Relaxed structures: In5AlN6

One point defect at a time was put into In5AlN6: N vacancy (site 6 of 6); In vacancy (site 1 of 5); Al interstitial. The perfect cell has 36 atoms. Its lattice was held, and the atoms relaxed.

A neutral N vacancy (site 6 of 6) in In5AlN6 (P3m1), 36-atom cell, relaxed in PBEsol:
{"group": "P31m", "cell": {"a": 5.998, "c": 16.905}, "sites": [["Al", "1a", 0, 0, 0.6587], ["Al", "2b", "1/3", "2/3", 0.6706], ["In", "1a", 0, 0, 0.3374], ["In", "1a", 0, 0, 0.997], ["In", "2b", "1/3", "2/3", 0.3377], ["In", "2b", "1/3", "2/3", 0.993], ["In", "3c", 0, 0.3127, 0.8223], ["In", "3c", 0, 0.3341, 0.5091], ["In", "3c", 0, 0.3349, 0.1661], ["N", "1a", 0, 0, 0.1235], ["N", "1a", 0, 0, 0.4668], ["N", "2b", "1/3", "2/3", 0.1206], ["N", "2b", "1/3", "2/3", 0.4667], ["N", "2b", "1/3", "2/3", 0.781], ["N", "3c", 0, 0.3283, 0.6417], ["N", "3c", 0, 0.3305, 0.9493], ["N", "3c", 0, 0.3337, 0.2941]]}

A neutral In vacancy (site 1 of 5) in In5AlN6 (P3m1), 36-atom cell, spin-polarized, relaxed in PBEsol:
{"group": "P31m", "cell": {"a": 5.998, "c": 16.905}, "sites": [["Al", "3c", 0, 0.6672, 0.6678], ["In", "1a", 0, 0, 0.5087], ["In", "1a", 0, 0, 0.8219], ["In", "2b", "1/3", "2/3", 0.169], ["In", "2b", "1/3", "2/3", 0.5105], ["In", "2b", "1/3", "2/3", 0.8218], ["In", "3c", 0, 0.6626, 0.3383], ["In", "3c", 0, 0.6681, 0.9937], ["N", "1a", 0, 0, 0.309], ["N", "1a", 0, 0, 0.6383], ["N", "1a", 0, 0, 0.9489], ["N", "2b", "1/3", "2/3", 0.2949], ["N", "2b", "1/3", "2/3", 0.6393], ["N", "2b", "1/3", "2/3", 0.9487], ["N", "3c", 0, 0.6408, 0.1184], ["N", "3c", 0, 0.6648, 0.4664], ["N", "3c", 0, 0.667, 0.7783]]}

A neutral Al interstitial in In5AlN6 (P3m1), 36-atom cell, relaxed in PBEsol:
37
Lattice="-5.1942 -2.9989 0 5.1942 -2.9989 0 0 0 16.9045" pbc="T T T"
N 0.094 -4.055 2.075
N -1.636 -1.052 2.075
N 1.823 -1.053 2.075
In -3.366 -2.052 2.819
In 0.093 -2.056 2.819
In 3.554 -2.052 2.819
N -1.646 -5.046 4.959
N 0.093 -2.064 4.96
N -3.36 -2.049 4.96
In 0.095 -4.066 5.681
In -1.627 -1.046 5.681
In 1.813 -1.048 5.681
N 0.1 -4.093 7.837
N -1.605 -1.028 7.837
N 1.787 -1.039 7.837
In -1.671 -5.022 8.547
In 0.085 -2.097 8.547
In -3.326 -2.039 8.547
N -2.219 -4.708 10.695
N 0.086 -2.728 10.694
N -2.781 -1.722 10.694
Al 0.663 -4.452 11.304
Al 3.617 -3.359 11.305
Al -1.638 -3.053 11.318
Al 1.194 -1.348 11.305
N 0.069 -4.073 13.092
N -3.376 -4.022 13.092
N -1.608 -1.064 13.092
In 0.103 -2.058 13.983
In 3.547 -2.06 13.983
In -3.371 -2.042 13.983
N -1.643 -5.048 16.086
N -3.363 -2.051 16.086
N 0.092 -2.06 16.086
In 0.094 -4.057 16.855
In -1.635 -1.051 16.855
In 1.821 -1.052 16.855
